Relaxed structures: YB12

In YB12, every B atom was replaced by C, Al or Ga. Each began in the structure of YB12, and the atoms and the lattice relaxed within its symmetry.

YB12 (Fm-3m), relaxed in r2SCAN (VASP):
{"group": "Fm-3m", "cell": {"a": 7.492}, "sites": [["B", "48i", 0, 0.1689, 0.3311], ["Y", "4a", 0, 0, 0]]}

YB12 (Fm-3m), relaxed in optB86b-vdW (VASP):
{"group": "Fm-3m", "cell": {"a": 7.491}, "sites": [["B", "48i", 0, 0.1691, 0.3309], ["Y", "4a", 0, 0, 0]]}

YB12 (Fm-3m), relaxed in OFR2 (VASP):
{"group": "Fm-3m", "cell": {"a": 7.504}, "sites": [["B", "48i", 0, 0.1692, 0.3308], ["Y", "4a", 0, 0, 0]]}

YC12 (Fm-3m), unstable to distortion according to a learned potential, relaxed in r2SCAN (VASP):
{"group": "Fm-3m", "cell": {"a": 7.212}, "sites": [["C", "48i", 0, 0.1777, 0.3223], ["Y", "4a", 0, 0, 0]]}

YC12 (Fm-3m), unstable to distortion according to a learned potential, relaxed in PBEsol (GPAW):
{"group": "Fm-3m", "cell": {"a": 7.143}, "sites": [["C", "48i", 0, 0.1773, 0.3227], ["Y", "4a", 0, 0, 0]]}

YC12 (Fm-3m), unstable to distortion according to a learned potential, relaxed in OFR2 (VASP):
{"group": "Fm-3m", "cell": {"a": 7.25}, "sites": [["C", "48i", 0, 0.1778, 0.3222], ["Y", "4a", 0, 0, 0]]}

YAl12 (Fm-3m), unstable to distortion according to a learned potential, relaxed in PBEsol (GPAW):
{"group": "Fm-3m", "cell": {"a": 10.867}, "sites": [["Al", "48i", 0, 0.1696, 0.3304], ["Y", "4a", 0, 0, 0]]}

YGa12 (Fm-3m), unstable to distortion according to a learned potential, relaxed in PBEsol (GPAW):
{"group": "Fm-3m", "cell": {"a": 10.559}, "sites": [["Ga", "48i", 0, 0.1707, 0.3293], ["Y", "4a", 0, 0, 0]]}

YGa12 (Fm-3m), unstable to distortion according to a learned potential, relaxed in optB86b-vdW (VASP):
{"group": "Fm-3m", "cell": {"a": 10.567}, "sites": [["Ga", "48i", 0, 0.1708, 0.3292], ["Y", "4a", 0, 0, 0]]}

YGa12 (Fm-3m), unstable to distortion according to a learned potential, relaxed in OFR2 (VASP):
{"group": "Fm-3m", "cell": {"a": 10.452}, "sites": [["Ga", "48i", 0, 0.1706, 0.3294], ["Y", "4a", 0, 0, 0]]}

YC12 (Fm-3m), held on the lattice of YB12, relaxed in r2SCAN (VASP):
{"group": "Fm-3m", "cell": {"a": 7.492}, "sites": [["C", "48i", 0, 0.18, 0.32], ["Y", "4a", 0, 0, 0]]}

YC12 (Fm-3m), held on the lattice of YB12, relaxed in PBEsol (GPAW):
{"group": "Fm-3m", "cell": {"a": 7.457}, "sites": [["C", "48i", 0, 0.1795, 0.3205], ["Y", "4a", 0, 0, 0]]}

YC12 (Fm-3m), held on the lattice of YB12, relaxed in OFR2 (VASP):
{"group": "Fm-3m", "cell": {"a": 7.504}, "sites": [["C", "48i", 0, 0.1797, 0.3203], ["Y", "4a", 0, 0, 0]]}
